Relaxed structures from a DFT study of interstitial H in GeAsSe (Pnna)

They can include metastable forms and reference structures, such as a clean host or a free molecule. Learned potentials proposed many of the starting structures, and made any amorphous part.

A periodic cell (As16Ge16HSe16, charge +1), relaxed in r2SCAN+rVV10:
49
Lattice="10.1717 0 0 0 10.1885 0 0 0 11.9088" pbc="T T T"
Se 0.361 8.573 1.245
Se 2.169 1.587 1.291
Se 7.264 1.576 1.312
Se 5.463 8.556 1.274
As 2.979 5.901 1.526
As 8.057 5.894 1.523
As 4.73 4.182 1.555
As 9.8 4.168 1.565
Ge 1.264 10.158 2.749
Ge 6.357 10.152 2.771
Ge 4.049 7.602 2.935
Ge 9.134 7.607 2.912
Ge 3.603 2.513 2.953
Ge 8.681 2.511 2.984
Ge 1.294 5.067 3.143
Ge 6.382 5.073 3.158
As 2.919 9.264 4.347
As 4.674 0.829 4.373
As 9.778 0.823 4.382
As 8.022 9.258 4.359
Se 2.228 3.496 4.635
Se 0.376 6.681 4.597
Se 5.453 6.674 4.625
Se 7.287 3.486 4.65
H 2.438 1.28 6.553
Se 4.654 3.473 7.244
Se 9.798 3.529 7.221
Se 2.852 6.691 7.231
Se 8.045 6.756 7.224
As 5.501 9.344 7.42
As 7.238 0.936 7.467
As 0.314 9.268 7.485
As 2.029 0.786 7.904
Ge 3.778 5.104 8.71
Ge 8.884 5.131 8.717
Ge 6.11 2.583 8.907
Ge 1.479 7.637 8.922
Ge 6.583 7.668 8.874
Ge 0.94 2.695 9
Ge 8.841 0.028 9.105
Ge 3.986 10.117 9.189
As 7.186 4.287 10.313
As 5.446 6.012 10.281
As 2.111 4.316 10.392
As 0.338 6.02 10.359
Se 4.741 1.619 10.62
Se 9.754 1.618 10.611
Se 2.893 8.598 10.603
Se 7.929 8.637 10.586

A periodic cell (As16Ge16HSe16, charge -1), relaxed in r2SCAN+rVV10:
49
Lattice="10.1717 0 0 0 10.1885 0 0 0 11.9088" pbc="T T T"
H 0.303 5.739 0.611
Se 5.474 8.65 1.247
Se 2.067 1.522 1.394
Se 7.451 1.567 1.406
As 9.946 4.461 1.357
Se 0.311 8.559 1.373
As 3.076 5.889 1.509
As 4.755 4.102 1.578
As 7.982 5.902 1.618
Ge 6.407 0.007 2.789
Ge 4.125 7.608 2.901
Ge 1.198 10.113 2.93
Ge 3.548 2.489 2.979
Ge 9.073 7.571 3.023
Ge 1.343 5.127 3.112
Ge 8.874 2.563 3.169
Ge 6.402 4.907 3.231
As 4.676 0.832 4.387
As 2.973 9.194 4.391
As 7.927 9.173 4.451
As 9.699 0.677 4.596
Se 2.184 3.524 4.636
Se 5.477 6.611 4.593
Se 0.387 6.648 4.655
Se 7.107 3.273 4.76
Se 9.785 3.476 7.214
Se 7.926 6.64 7.2
Se 3.044 6.715 7.197
Se 4.745 3.512 7.284
As 2.223 0.955 7.442
As 0.474 9.381 7.375
As 7.256 0.921 7.502
As 5.519 9.337 7.494
Ge 3.843 5.123 8.745
Ge 8.887 5.09 8.69
Ge 1.556 7.692 8.789
Ge 1.066 2.582 8.883
Ge 6.603 7.648 8.908
Ge 8.968 0.002 9.033
Ge 6.155 2.567 8.964
Ge 3.836 0.035 9.089
As 0.406 6.062 10.199
As 2.11 4.299 10.304
As 7.252 4.265 10.373
As 5.501 5.994 10.357
Se 2.904 8.617 10.542
Se 8.08 8.586 10.526
Se 4.726 1.606 10.616
Se 9.853 1.588 10.55

A periodic cell (As16Ge16HSe16, atomic moments summing to 0.6 μB), relaxed in r2SCAN+rVV10:
49
Lattice="10.1717 0 0 0 10.1885 0 0 0 11.9088" pbc="T T T"
H 0.063 4.917 0.147
Se 7.293 1.555 1.342
Se 0.341 8.591 1.335
Se 5.492 8.567 1.303
Se 2.096 1.568 1.358
As 3.014 5.918 1.493
As 4.716 4.146 1.57
As 9.73 4.313 1.568
As 7.966 6.007 1.554
Ge 6.354 10.172 2.816
Ge 4.063 7.606 2.945
Ge 1.235 10.149 2.877
Ge 3.548 2.516 2.986
Ge 9.09 7.639 2.989
Ge 8.734 2.433 3.052
Ge 1.312 5.142 3.101
Ge 6.366 5.038 3.17
As 4.656 0.847 4.407
As 2.944 9.237 4.41
As 7.952 9.222 4.457
As 9.734 0.736 4.559
Se 2.137 3.53 4.618
Se 5.435 6.631 4.636
Se 0.363 6.673 4.624
Se 7.298 3.486 4.675
Se 2.959 6.729 7.227
Se 4.788 3.534 7.257
Se 9.855 3.527 7.269
Se 8.072 6.684 7.273
As 0.482 9.398 7.421
As 2.247 0.944 7.469
As 7.287 0.954 7.501
As 5.566 9.351 7.507
Ge 3.876 5.149 8.71
Ge 8.949 5.093 8.786
Ge 1.124 2.574 8.911
Ge 1.521 7.695 8.891
Ge 6.664 7.673 8.922
Ge 6.17 2.587 8.957
Ge 3.868 0.021 9.101
Ge 8.975 0.043 9.058
As 2.243 4.242 10.318
As 5.513 6.027 10.333
As 7.239 4.281 10.384
As 0.48 5.949 10.363
Se 4.749 1.618 10.607
Se 9.88 1.62 10.575
Se 2.943 8.63 10.581
Se 8.097 8.628 10.564

A periodic cell (As16Ge16HSe16, charge +1), relaxed in r2SCAN+rVV10:
49
Lattice="10.1717 0 0 0 10.1885 0 0 0 11.9088" pbc="T T T"
H 7.736 6.271 0.588
Se 7.291 1.606 1.316
Se 2.092 1.662 1.28
Se 5.553 8.546 1.292
Se 0.368 8.601 1.262
As 4.712 4.213 1.511
As 2.973 5.957 1.5
As 9.868 4.141 1.587
As 8.152 5.828 1.975
Ge 1.264 0.022 2.765
Ge 6.37 0.003 2.78
Ge 3.577 2.544 2.929
Ge 4.061 7.651 2.916
Ge 8.684 2.516 3.011
Ge 9.217 7.767 3.033
Ge 1.342 5.117 3.167
Ge 6.195 5.007 3.284
As 2.937 9.31 4.343
As 4.676 0.88 4.363
As 9.799 0.877 4.44
As 8.009 9.342 4.444
Se 2.263 3.542 4.647
Se 7.287 3.489 4.697
Se 0.412 6.708 4.655
Se 5.396 6.706 4.673
Se 9.833 3.534 7.223
Se 7.967 6.722 7.215
Se 4.716 3.514 7.269
Se 2.891 6.734 7.267
As 2.164 0.926 7.522
As 7.225 0.92 7.505
As 0.413 9.358 7.499
As 5.462 9.361 7.495
Ge 3.793 5.121 8.731
Ge 8.889 5.127 8.685
Ge 1.038 2.591 8.929
Ge 6.126 2.574 8.948
Ge 1.489 7.69 8.939
Ge 6.57 7.678 8.891
Ge 3.81 0.04 9.136
Ge 8.898 0.039 9.091
As 2.106 4.291 10.346
As 7.223 4.291 10.315
As 0.354 6.007 10.309
As 5.469 6.009 10.307
Se 4.716 1.64 10.626
Se 9.768 1.657 10.58
Se 2.899 8.632 10.615
Se 7.978 8.629 10.563

A periodic cell (As16Ge16HSe16, charge +1), relaxed in r2SCAN+rVV10:
49
Lattice="10.1717 0 0 0 10.1885 0 0 0 11.9088" pbc="T T T"
Se 5.431 8.589 1.335
Se 2.184 1.526 1.383
Se 7.131 1.661 1.444
Se 0.473 8.488 1.365
As 9.828 4.162 1.507
As 8.054 5.905 1.453
As 4.68 4.131 1.629
As 2.978 5.912 1.606
Ge 8.782 2.467 2.926
Ge 9.093 7.594 2.919
Ge 1.29 10.12 2.87
Ge 6.309 10.148 2.879
Ge 4.044 7.623 3.013
Ge 3.558 2.485 3.076
Ge 6.359 5.155 3.093
Ge 1.272 5.041 3.165
As 9.759 0.81 4.45
As 8.015 9.237 4.411
As 4.655 0.822 4.512
As 2.922 9.237 4.504
Se 2.128 3.468 4.703
Se 7.526 3.722 4.702
Se 0.164 6.503 4.674
Se 5.505 6.694 4.661
H 8.611 4.79 4.782
Se 4.692 3.454 7.309
Se 2.839 6.624 7.264
Se 7.963 6.656 7.331
Se 9.784 3.452 7.371
As 0.384 9.316 7.545
As 5.472 9.305 7.541
As 2.128 0.891 7.582
As 7.218 0.882 7.562
Ge 3.769 5.067 8.771
Ge 8.857 5.065 8.827
Ge 1.472 7.622 8.944
Ge 6.098 2.533 9.003
Ge 6.545 7.636 8.981
Ge 1.021 2.515 9.061
Ge 3.802 10.17 9.155
Ge 8.882 10.174 9.159
As 2.101 4.25 10.42
As 7.156 4.237 10.419
As 0.357 5.977 10.39
As 5.415 5.968 10.375
Se 2.903 8.546 10.61
Se 7.973 8.577 10.641
Se 4.691 1.571 10.663
Se 9.749 1.562 10.696

A periodic cell (As16Ge16HSe16, atomic moments summing to 0.6 μB), relaxed in r2SCAN+rVV10:
49
Lattice="10.1717 0 0 0 10.1885 0 0 0 11.9088" pbc="T T T"
Se 2.19 1.575 1.327
Se 7.303 1.569 1.298
Se 0.41 8.556 1.308
Se 5.481 8.558 1.288
As 2.963 5.91 1.536
As 8.07 5.912 1.549
As 4.714 4.188 1.571
As 9.815 4.185 1.574
Ge 1.287 10.162 2.807
Ge 6.372 10.166 2.773
Ge 4.045 7.616 2.941
Ge 3.604 2.526 2.993
Ge 8.693 2.519 2.982
Ge 9.147 7.61 2.96
Ge 1.297 5.071 3.174
Ge 6.378 5.074 3.16
As 4.699 0.835 4.394
As 9.767 0.833 4.407
As 2.947 9.264 4.404
As 8.015 9.261 4.385
Se 7.28 3.48 4.648
Se 5.44 6.667 4.626
Se 2.219 3.499 4.672
Se 0.363 6.659 4.653
Se 7.705 6.452 7.227
Se 2.927 6.659 7.239
H 9.385 8.139 7.152
Se 9.76 3.483 7.292
Se 4.803 3.55 7.344
As 0.301 9.249 7.427
As 7.242 0.942 7.544
As 2.423 1.198 7.456
As 5.507 9.349 7.527
Ge 3.794 5.115 8.803
Ge 8.837 5.073 8.775
Ge 1.474 7.648 8.842
Ge 1.087 2.587 8.92
Ge 6.529 7.632 8.947
Ge 3.833 0.101 9.09
Ge 6.161 2.568 9.056
Ge 8.908 10.163 9.081
As 0.351 6.032 10.303
As 2.078 4.295 10.386
As 5.44 5.994 10.415
As 7.21 4.279 10.474
Se 2.823 8.676 10.506
Se 9.901 1.508 10.572
Se 8.027 8.542 10.559
Se 4.752 1.577 10.693

A periodic cell (As16Ge16HSe16, charge -1), relaxed in r2SCAN+rVV10:
49
Lattice="10.1717 0 0 0 10.1885 0 0 0 11.9088" pbc="T T T"
H 5.297 5.573 0.407
Se 0.37 8.686 1.239
As 4.777 4.39 1.348
Se 5.378 8.597 1.349
Se 2.325 1.612 1.423
Se 7.132 1.557 1.375
As 8.127 5.929 1.456
As 9.806 4.137 1.553
As 2.872 5.917 1.592
Ge 1.293 0.035 2.797
Ge 9.171 7.638 2.875
Ge 6.257 10.153 2.914
Ge 8.616 2.516 2.965
Ge 6.391 5.141 3.036
Ge 3.964 7.598 2.986
Ge 3.744 2.596 3.2
Ge 1.279 4.948 3.206
As 9.73 0.86 4.387
As 2.816 9.179 4.445
As 8.026 9.224 4.372
As 4.583 0.692 4.596
Se 7.242 3.571 4.597
Se 0.352 6.645 4.568
Se 5.449 6.654 4.599
Se 1.98 3.339 4.766
Se 4.705 3.562 7.233
Se 2.868 6.681 7.213
Se 8.112 6.755 7.179
Se 9.82 3.566 7.292
As 5.56 9.446 7.337
As 7.309 1.018 7.432
As 2.167 0.985 7.481
As 0.44 9.391 7.468
Ge 3.808 5.149 8.742
Ge 8.921 5.187 8.742
Ge 6.624 7.748 8.772
Ge 6.156 2.636 8.883
Ge 1.524 7.707 8.89
Ge 3.885 0.061 9.001
Ge 1.066 2.617 8.963
Ge 8.927 0.085 9.066
As 7.216 4.339 10.31
As 0.406 6.069 10.348
As 5.519 6.12 10.252
As 2.137 4.319 10.385
Se 4.763 1.634 10.539
Se 3 8.649 10.506
Se 7.997 8.673 10.518
Se 9.818 1.64 10.61

A periodic cell (As16Ge16HSe16, charge -1), relaxed in r2SCAN+rVV10:
49
Lattice="10.1717 0 0 0 10.1885 0 0 0 11.9088" pbc="T T T"
H 2.21 4.13 0.792
Se 7.252 1.51 1.332
As 2.811 5.494 1.321
Se 2.179 1.567 1.413
Se 0.419 8.6 1.362
Se 5.318 8.576 1.367
As 9.685 4.183 1.578
As 7.994 5.956 1.593
As 4.798 4.118 1.659
Ge 6.298 10.123 2.82
Ge 1.312 10.161 2.925
Ge 8.61 2.514 2.995
Ge 3.827 7.552 3.034
Ge 9.139 7.631 2.972
Ge 3.623 2.514 3.065
Ge 1.23 5.018 3.143
Ge 6.322 5.194 3.257
As 9.727 0.868 4.437
As 8 9.264 4.407
As 4.729 0.888 4.489
As 2.983 9.354 4.537
Se 0.384 6.654 4.624
Se 2.177 3.497 4.693
Se 7.267 3.546 4.666
Se 5.506 6.841 4.72
Se 4.795 3.493 7.195
Se 9.725 3.494 7.192
Se 2.949 6.771 7.163
Se 8.002 6.72 7.274
As 2.148 0.872 7.452
As 7.253 0.901 7.532
As 0.385 9.318 7.465
As 5.503 9.339 7.503
Ge 3.85 5.133 8.599
Ge 8.887 5.09 8.724
Ge 1.019 2.552 8.822
Ge 6.136 2.572 8.945
Ge 1.518 7.647 8.864
Ge 6.596 7.679 8.946
Ge 3.805 0.03 9.093
Ge 8.926 0.012 9.121
As 2.172 4.226 10.156
As 0.434 5.949 10.271
As 5.436 5.995 10.298
As 7.197 4.284 10.359
Se 4.684 1.64 10.591
Se 9.826 1.655 10.568
Se 2.898 8.604 10.559
Se 8.004 8.629 10.623

A periodic cell (As16Ge16HSe16, charge +1), relaxed in r2SCAN+rVV10:
49
Lattice="10.1717 0 0 0 10.1885 0 0 0 11.9088" pbc="T T T"
Se 2.196 1.549 1.294
Se 7.256 1.564 1.327
Se 0.383 8.532 1.282
Se 5.46 8.537 1.311
As 8.033 5.894 1.547
As 4.715 4.176 1.583
As 9.788 4.178 1.57
As 2.969 5.901 1.554
Ge 1.273 10.145 2.765
Ge 6.345 10.148 2.795
Ge 9.121 7.597 2.938
Ge 3.592 2.503 2.976
Ge 8.675 2.516 2.988
Ge 4.04 7.596 2.974
Ge 1.281 5.06 3.161
Ge 6.365 5.065 3.187
As 4.674 0.829 4.407
As 9.779 0.828 4.381
As 2.919 9.265 4.385
As 8.024 9.26 4.373
Se 2.175 3.456 4.639
Se 0.333 6.643 4.633
Se 7.289 3.479 4.669
Se 5.443 6.66 4.662
H 0.074 8.994 6.52
Se 2.856 6.627 7.229
Se 7.99 6.671 7.234
Se 4.597 3.392 7.288
Se 9.799 3.458 7.287
As 7.197 0.896 7.477
As 5.46 9.304 7.478
As 2.226 0.994 7.552
As 0.499 9.457 7.903
Ge 8.861 5.074 8.732
Ge 3.757 5.05 8.755
Ge 6.56 7.617 8.884
Ge 6.086 2.538 8.956
Ge 1.012 2.578 9.009
Ge 1.547 7.519 8.978
Ge 3.846 10.174 9.145
Ge 8.712 0.087 9.215
As 7.171 4.245 10.345
As 5.431 5.971 10.313
As 2.091 4.258 10.426
As 0.314 5.957 10.383
Se 2.906 8.572 10.61
Se 7.948 8.556 10.598
Se 4.751 1.544 10.659
Se 9.772 1.592 10.674

A periodic cell (As32Ge32HSe32, charge +1), relaxed in r2SCAN+rVV10:
97
Lattice="10.1717 10.1885 0 10.1717 -10.1885 0 10.1717 0 -11.9088" pbc="T T T"
Se 15.627 -1.605 -10.601
Se 20.709 -1.599 -10.596
Se 25.808 -1.608 -10.598
Se 12.353 1.593 -10.618
Se 17.441 1.587 -10.598
Se 22.532 1.582 -10.595
Se 27.627 1.584 -10.591
Se 20.71 8.58 -10.622
As 13.126 -4.236 -10.358
As 18.212 -4.231 -10.359
As 23.299 -4.225 -10.367
As 14.879 4.224 -10.368
As 19.956 4.211 -10.355
As 18.209 5.953 -10.367
As 14.879 -5.973 -10.344
As 19.962 -5.972 -10.347
Ge 11.444 -0.007 -9.142
Ge 16.542 -0.011 -9.118
Ge 21.619 -0.006 -9.108
Ge 26.703 -0.005 -9.111
Ge 13.774 2.546 -8.962
Ge 18.861 -7.644 -8.928
Ge 14.217 -2.558 -8.934
Ge 19.301 -2.556 -8.928
Ge 24.388 -2.552 -8.931
Ge 18.849 2.547 -8.931
Ge 23.94 2.545 -8.931
Ge 19.3 7.635 -8.946
Ge 21.63 -5.085 -8.756
Ge 16.537 5.099 -8.755
Ge 21.621 5.092 -8.756
Ge 16.547 -5.093 -8.746
As 8.04 -0.878 -7.514
As 13.112 -0.871 -7.534
As 18.206 -0.876 -7.504
As 23.292 -0.876 -7.503
As 9.791 0.866 -7.521
As 14.86 0.874 -7.534
As 19.948 0.878 -7.509
As 25.036 0.874 -7.508
Se 17.453 -6.688 -7.26
Se 10.542 -3.497 -7.274
Se 15.623 -3.503 -7.259
Se 20.724 -3.494 -7.262
Se 12.396 3.52 -7.278
Se 17.437 3.505 -7.269
Se 22.527 3.501 -7.269
Se 15.633 6.693 -7.263
H 12.595 1.236 -5.359
Se 14.871 -6.668 -4.67
Se 18.152 -3.492 -4.685
Se 9.786 3.519 -4.667
Se 19.964 3.52 -4.653
Se 13.034 6.682 -4.651
Se 13.059 -3.482 -4.64
Se 8.017 -3.443 -4.624
Se 14.817 3.466 -4.623
As 5.451 -0.866 -4.41
As 10.48 -0.934 -4.384
As 15.665 -0.856 -4.44
As 20.726 -0.854 -4.421
As 7.191 0.888 -4.426
As 17.401 0.91 -4.421
As 22.47 0.895 -4.417
As 12.192 0.773 -3.976
Ge 8.891 -5.08 -3.158
Ge 13.963 -5.093 -3.164
Ge 8.868 5.126 -3.173
Ge 13.951 5.109 -3.158
Ge 11.204 -7.622 -2.984
Ge 11.65 -2.574 -2.959
Ge 6.556 -2.519 -2.976
Ge 16.75 -2.548 -3.011
Ge 6.105 2.572 -2.997
Ge 16.295 2.57 -2.984
Ge 11.647 7.673 -2.985
Ge 11.108 2.693 -2.898
Ge 3.791 0.024 -2.804
Ge 8.823 0.024 -2.786
Ge 19.066 0.023 -2.812
Ge 14.15 -0.08 -2.679
As 15.633 -4.199 -1.578
As 7.204 4.248 -1.569
As 17.382 4.25 -1.559
As 10.513 6.028 -1.556
As 15.629 5.986 -1.571
As 12.305 -5.96 -1.543
As 10.548 -4.227 -1.534
As 12.283 4.306 -1.5
Se 9.778 -8.564 -1.32
Se 2.888 -1.571 -1.318
Se 13.036 -1.586 -1.267
Se 18.14 -1.576 -1.343
Se 7.928 -1.545 -1.283
Se 4.703 1.622 -1.322
Se 9.757 1.608 -1.286
Se 14.922 1.611 -1.266

A periodic cell (As32Ge32HSe32, charge -1), relaxed in r2SCAN+rVV10:
97
Lattice="10.1717 10.1885 0 10.1717 -10.1885 0 10.1717 0 -11.9088" pbc="T T T"
H 20.643 -4.477 -11.276
Se 15.575 -1.58 -10.602
Se 20.652 -1.591 -10.601
Se 25.804 -1.601 -10.611
Se 17.445 1.556 -10.58
Se 22.514 1.552 -10.593
Se 17.576 -8.598 -10.457
As 20.024 -5.723 -10.535
Se 12.237 1.531 -10.519
Se 20.681 8.534 -10.513
As 23.322 -4.238 -10.376
As 14.886 -6.015 -10.318
As 13.132 -4.268 -10.343
As 18.096 -4.219 -10.282
As 14.836 4.155 -10.343
As 19.949 4.174 -10.334
As 18.189 5.903 -10.345
Ge 16.5 -0.015 -9.094
Ge 21.607 -0.038 -9.101
Ge 26.743 -0.021 -9.105
Ge 24.4 -2.565 -8.958
Ge 11.334 -0.041 -8.979
Ge 14.211 -2.579 -8.918
Ge 19.249 -2.551 -8.92
Ge 13.686 2.512 -8.916
Ge 18.851 2.508 -8.91
Ge 23.942 2.493 -8.93
Ge 19.258 7.552 -8.877
Ge 21.618 -5.077 -8.787
Ge 16.506 5.032 -8.752
Ge 18.992 -7.596 -8.696
Ge 16.536 -5.211 -8.652
Ge 21.626 5.055 -8.739
As 13.111 -0.91 -7.481
As 18.176 -0.877 -7.483
As 23.289 -0.917 -7.518
As 19.95 0.845 -7.488
As 25.043 0.836 -7.508
As 14.826 0.862 -7.496
As 7.931 -1.027 -7.45
Se 15.636 -3.519 -7.257
Se 20.704 -3.492 -7.279
As 9.663 0.689 -7.313
Se 12.306 3.522 -7.261
Se 17.423 3.455 -7.254
Se 22.536 3.459 -7.262
Se 15.589 6.628 -7.273
Se 10.526 -3.578 -7.223
Se 17.231 -6.854 -7.127
Se 7.915 -3.519 -4.67
Se 13.182 -3.481 -4.686
Se 9.754 3.497 -4.657
Se 19.943 3.489 -4.664
Se 14.835 -6.708 -4.607
Se 18.13 -3.501 -4.627
Se 14.878 3.499 -4.627
Se 13.057 6.679 -4.627
As 10.571 -0.835 -4.494
As 5.441 -0.869 -4.38
As 15.644 -0.863 -4.388
As 20.716 -0.863 -4.38
As 7.186 0.876 -4.403
As 12.322 0.914 -4.444
As 17.387 0.885 -4.393
As 22.465 0.882 -4.391
Ge 8.867 -5.086 -3.191
Ge 8.868 5.089 -3.153
Ge 13.971 -5.08 -3.137
Ge 11.694 -2.504 -3.098
Ge 13.974 5.096 -3.138
Ge 11.19 -7.616 -2.979
Ge 6.553 -2.544 -2.976
Ge 16.735 -2.534 -2.954
Ge 6.096 2.54 -2.952
Ge 11.2 2.563 -3.01
Ge 16.299 2.556 -2.956
Ge 11.64 7.642 -2.969
Ge 3.776 0.005 -2.771
Ge 8.904 -0.005 -2.845
Ge 13.966 0.034 -2.805
Ge 19.053 0.022 -2.779
As 10.552 -4.114 -1.67
As 12.252 -5.901 -1.563
As 12.281 4.227 -1.554
As 15.637 -4.208 -1.527
As 7.201 4.224 -1.539
As 17.399 4.241 -1.541
As 10.534 5.971 -1.549
As 15.641 5.98 -1.535
Se 13.043 -1.573 -1.35
Se 9.781 -8.558 -1.3
Se 2.852 -1.582 -1.287
Se 7.997 -1.587 -1.341
Se 18.15 -1.573 -1.293
Se 4.685 1.591 -1.274
Se 9.803 1.583 -1.341
Se 14.886 1.601 -1.293

A periodic cell (As32Ge32HSe32, atomic moments summing to 0.6 μB), relaxed in r2SCAN+rVV10:
97
Lattice="10.1717 10.1885 0 10.1717 -10.1885 0 10.1717 0 -11.9088" pbc="T T T"
Se 15.63 -1.608 -10.591
Se 20.707 -1.601 -10.586
Se 25.792 -1.596 -10.606
Se 12.353 1.58 -10.581
Se 17.461 1.57 -10.6
Se 22.531 1.586 -10.585
Se 27.623 1.582 -10.587
Se 20.722 8.576 -10.582
As 23.288 -4.232 -10.369
As 14.864 4.212 -10.354
As 18.208 5.958 -10.359
As 14.865 -5.974 -10.332
As 19.959 -5.976 -10.335
As 13.121 -4.226 -10.342
As 18.214 -4.23 -10.342
As 19.956 4.214 -10.345
Ge 11.447 -0.01 -9.092
Ge 16.538 -0.008 -9.109
Ge 21.614 -0.002 -9.101
Ge 26.696 -0.007 -9.109
Ge 18.852 -7.646 -8.917
Ge 14.215 -2.547 -8.916
Ge 19.299 -2.55 -8.911
Ge 24.372 -2.546 -8.946
Ge 13.768 2.545 -8.924
Ge 18.852 2.541 -8.929
Ge 23.934 2.544 -8.913
Ge 19.291 7.634 -8.925
Ge 16.529 5.097 -8.757
Ge 16.536 -5.091 -8.74
Ge 21.626 -5.087 -8.744
Ge 21.619 5.094 -8.74
As 8.022 -0.877 -7.501
As 13.125 -0.869 -7.485
As 18.203 -0.869 -7.488
As 23.285 -0.88 -7.498
As 9.773 0.868 -7.493
As 14.874 0.878 -7.504
As 19.95 0.878 -7.496
As 25.032 0.867 -7.499
Se 17.444 -6.683 -7.255
Se 15.634 -3.493 -7.251
Se 12.374 3.52 -7.256
Se 17.436 3.506 -7.27
Se 15.602 6.685 -7.274
Se 10.516 -3.515 -7.249
Se 20.719 -3.497 -7.248
Se 22.523 3.505 -7.25
H 9.374 -2.032 -4.782
Se 13.092 -3.498 -4.657
Se 17.872 6.456 -4.661
Se 14.877 -6.689 -4.627
Se 18.143 -3.495 -4.622
Se 9.78 3.507 -4.633
Se 19.926 3.48 -4.616
Se 14.944 3.559 -4.568
Se 13.083 6.696 -4.593
As 10.45 -0.946 -4.466
As 12.594 1.195 -4.462
As 5.455 -0.874 -4.379
As 15.658 -0.855 -4.371
As 20.729 -0.861 -4.384
As 7.198 0.878 -4.382
As 17.396 0.904 -4.367
As 22.474 0.889 -4.387
Ge 8.841 -5.117 -3.127
Ge 13.966 -5.087 -3.15
Ge 8.881 5.102 -3.141
Ge 13.973 5.119 -3.079
Ge 11.2 -7.628 -2.96
Ge 11.642 -2.526 -3.044
Ge 16.745 -2.53 -2.952
Ge 6.118 2.562 -2.951
Ge 11.264 2.596 -3.008
Ge 11.652 7.664 -2.954
Ge 6.516 -2.564 -2.946
Ge 16.33 2.567 -2.893
Ge 3.796 0.022 -2.774
Ge 8.893 -0.015 -2.824
Ge 19.067 0.018 -2.776
Ge 14 0.109 -2.817
As 10.543 -4.171 -1.596
As 7.216 -5.939 -1.455
As 12.275 -5.929 -1.55
As 5.45 -4.198 -1.461
As 15.627 -4.204 -1.545
As 7.208 4.245 -1.53
As 12.272 4.26 -1.507
As 10.532 6.003 -1.538
Se 12.978 -1.477 -1.379
Se 9.875 1.55 -1.359
Se 9.8 -8.578 -1.282
Se 2.878 -1.558 -1.283
Se 8.007 -1.629 -1.343
Se 18.16 -1.575 -1.29
Se 4.699 1.618 -1.285
Se 14.93 1.6 -1.236

A periodic cell (As32Ge32HSe32, charge -1), relaxed in r2SCAN+rVV10:
97
Lattice="10.1717 10.1885 0 10.1717 -10.1885 0 10.1717 0 -11.9088" pbc="T T T"
H 15.509 -4.567 -11.36
Se 15.581 -1.596 -10.616
Se 20.741 -1.622 -10.593
Se 17.457 1.549 -10.607
Se 12.373 1.575 -10.596
Se 20.673 8.623 -10.597
As 14.907 -5.761 -10.528
Se 25.782 -1.657 -10.469
Se 27.471 1.547 -10.5
As 19.918 -6.031 -10.366
As 18.233 -4.232 -10.393
Se 22.684 1.582 -10.428
As 23.287 -4.276 -10.341
As 13.012 -4.216 -10.278
As 14.879 4.184 -10.349
As 19.984 4.193 -10.315
As 18.22 5.931 -10.333
Ge 11.427 0.01 -9.101
Ge 16.538 -0.037 -9.119
Ge 21.673 -0.034 -9.089
Ge 19.309 -2.575 -8.956
Ge 18.772 -7.659 -8.92
Ge 14.169 -2.537 -8.933
Ge 26.592 -0.025 -8.945
Ge 13.788 2.519 -8.93
Ge 18.88 2.494 -8.941
Ge 19.293 7.638 -8.92
Ge 21.589 -5.161 -8.768
Ge 16.523 -5.069 -8.813
Ge 24.346 -2.641 -8.848
Ge 16.545 5.056 -8.735
Ge 24.065 2.599 -8.642
Ge 21.624 4.995 -8.638
As 8.042 -0.885 -7.463
As 13.108 -0.857 -7.497
As 18.205 -0.919 -7.522
As 19.962 0.83 -7.509
As 9.754 0.889 -7.5
As 14.887 0.858 -7.509
As 23.188 -1.036 -7.419
Se 17.402 -6.636 -7.268
Se 20.659 -3.588 -7.271
Se 10.558 -3.482 -7.266
Se 15.623 -3.482 -7.298
As 24.915 0.685 -7.274
Se 12.362 3.465 -7.272
Se 17.467 3.451 -7.275
Se 15.599 6.579 -7.199
Se 22.292 3.358 -7.095
Se 14.835 -6.712 -4.668
Se 8.091 -3.51 -4.697
Se 14.864 3.478 -4.672
Se 12.984 6.63 -4.676
Se 13.032 -3.523 -4.63
Se 18.126 -3.525 -4.636
Se 19.902 3.439 -4.584
Se 9.799 3.501 -4.643
As 5.488 -0.853 -4.516
As 7.235 0.898 -4.461
As 10.555 -0.886 -4.397
As 15.616 -0.886 -4.386
As 20.677 -0.902 -4.381
As 22.427 0.838 -4.4
As 12.295 0.865 -4.399
As 17.366 0.856 -4.389
Ge 13.947 -5.124 -3.162
Ge 13.949 5.079 -3.19
Ge 8.876 -5.098 -3.138
Ge 6.607 -2.522 -3.114
Ge 8.876 5.081 -3.147
Ge 11.642 -2.553 -2.954
Ge 16.71 -2.568 -2.975
Ge 6.112 2.543 -3.023
Ge 11.211 2.548 -2.972
Ge 16.27 2.554 -2.98
Ge 11.626 7.615 -2.984
Ge 11.18 -7.682 -2.941
Ge 3.82 -0.037 -2.86
Ge 8.879 0.021 -2.82
Ge 13.959 0.008 -2.781
Ge 19.023 -0.014 -2.767
As 15.64 6.062 -1.676
As 15.616 -4.247 -1.557
As 7.193 4.198 -1.556
As 17.333 4.268 -1.564
As 12.288 -5.989 -1.54
As 10.548 -4.235 -1.531
As 12.307 4.221 -1.543
As 10.543 5.956 -1.539
Se 2.917 -1.625 -1.36
Se 7.969 -1.597 -1.371
Se 4.714 1.559 -1.359
Se 9.771 -8.629 -1.264
Se 13.05 -1.582 -1.294
Se 18.108 -1.618 -1.298
Se 9.794 1.595 -1.311
Se 14.841 1.631 -1.306
